Tetragonal TaNiAl2 from first principles

TaNiAl2 was built from TiCoAl2 (I4/mmm; itself made from TiAl3 by substitution) by replacing Co by Ni, then replacing Ti by Ta.

Method
Structure relaxed by PBE in our DFT code. Relaxed separately: r2SCAN (our DFT code) and PBEsol (VASP).

Computing times, on virtual CPUs of a shared Intel Xeon (Granite Rapids) server
Method | k-points | One run
PBE (our DFT code) | 11×11×11 | 30 s on 1 CPU
PBEsol (VASP) | 11×11×11 | not given
r2SCAN (our DFT code) | 11×11×11 | 29 s on 1 CPU
One run is the wall time to compute the 4-atom cell from scratch, at fixed geometry with those k-points, plus any analysis of its bands, orbitals and charges, which differs between methods.

A machine-learned potential finds that this structure, once disturbed, distorts and gains at least 251 meV per atom. The density of states is a broadened average over interpolated bands, and can be 20% or more from the value at the Fermi level itself. The properties listed below are for a state with no moment on Ni. The Fermi velocity is from interpolated bands, which at times puts it 10 to 20% too low.

Structure
The crystal is tetragonal (I4/mmm). Its primitive cell in fractional coordinates:
a, b, c = 4.547, 4.547, 4.306 Å; α, β, γ = 121.87°, 58.13°, 90°
Al 0.75 0.75 0.5
Al 0.25 0.25 0.5
Ta 0 0 0
Ni 0.5 0.5 0

Properties
Property | Method and value
Formation energy (eV/atom) | PBE gives −0.062, r2SCAN gives −0.061, PBEsol gives −0.057
Volume per atom (Å³) | PBE gives 14.80, r2SCAN gives 14.43, PBEsol gives 14.35
Density of states at E_F (states/eV per atom) | PBE gives 0.72, r2SCAN gives 0.61, PBEsol gives 0.71
Highest phonon at Γ (cm⁻¹) | PBE gives 308, r2SCAN gives 329
Mean Fermi velocity (10⁵ m/s) | PBE gives 3.2, r2SCAN gives 3.7, PBEsol gives 3.2

It has no band gap in PBE, and the states at the Fermi level are mainly Ta d and Ni d. The force field EAM disagrees on the volume per atom, giving 15.97 Å³.

Stability
At 0 K, PBE finds almost no stiffness against one strain. The machine-learned potential MACE-MPA-0 relaxes the crystal into a higher symmetry, or very nearly so.